Tetragonal SnZnO2 from first principles

The starting structure is that of SnO (P4/nmm), with 1/2 of the Sn replaced by Zn in one ordered arrangement.

VASP relaxed the cell in PBE+D3(BJ), with PBE PAW potentials (O, Zn, Sn_d), a 520 eV cutoff, Gaussian smearing of 0.1 eV. That geometry also served for the hybrid HSE06 (our DFT code) and r2SCAN (our DFT code).

Computing times, on virtual CPUs of a shared Intel Xeon (Granite Rapids) server
Method | k-points | One run
PBE+D3(BJ) (VASP) | 10×10×9 | not given
r2SCAN (our DFT code) | 10×10×9 | 58 s on 1 CPU
HSE06 (our DFT code) | 6×6×5 | 3.2 min on 1 CPU
One run is the wall time to compute the 4-atom cell from scratch, at fixed geometry with those k-points, plus any analysis of its bands, orbitals and charges, which differs between methods.

A machine-learned potential finds that this structure, once disturbed, distorts and gains at least 169 meV per atom. The HSE06 k-mesh misses a band edge, which was reached by a step of 0.11 eV along the PBE+D3(BJ) bands.

Property | Method and value
Band gap (eV) | PBE+D3(BJ) gives 1.46, HSE06 gives 2.25, r2SCAN gives 1.74
Formation energy (eV/atom) | PBE+D3(BJ) gives −1.152
Volume per atom (Å³) | PBE+D3(BJ) gives 16.78
Harmonic-mean electron mass (m_e) | r2SCAN gives 0.532
Highest TO phonon at Γ (cm⁻¹) | PBE+D3(BJ) gives 518

In PBE+D3(BJ) the gap is indirect; the valence edge is mainly O p and Sn s. Local-orbital optB88-vdW in the program SIESTA disagrees on the harmonic-mean electron mass, giving 0.343 m_e.

At 0 K, PBE+D3(BJ) finds it unstable against strain, though local-orbital optB88-vdW in the program SIESTA finds no imaginary vibration at the zone centre.

The crystal is tetragonal (P4mm). Its primitive cell in POSCAR format:
SnZnO2
1.0
3.8879 0 0
0 3.8879 0
0 0 4.4399
O Zn Sn
2 1 1
Direct
0.5 0 0.0313
0 0.5 0.0313
0 0 0.156
0.5 0.5 0.7815

Zn has 4 O at 2.02 Å; Sn has 4 O at 2.24 Å.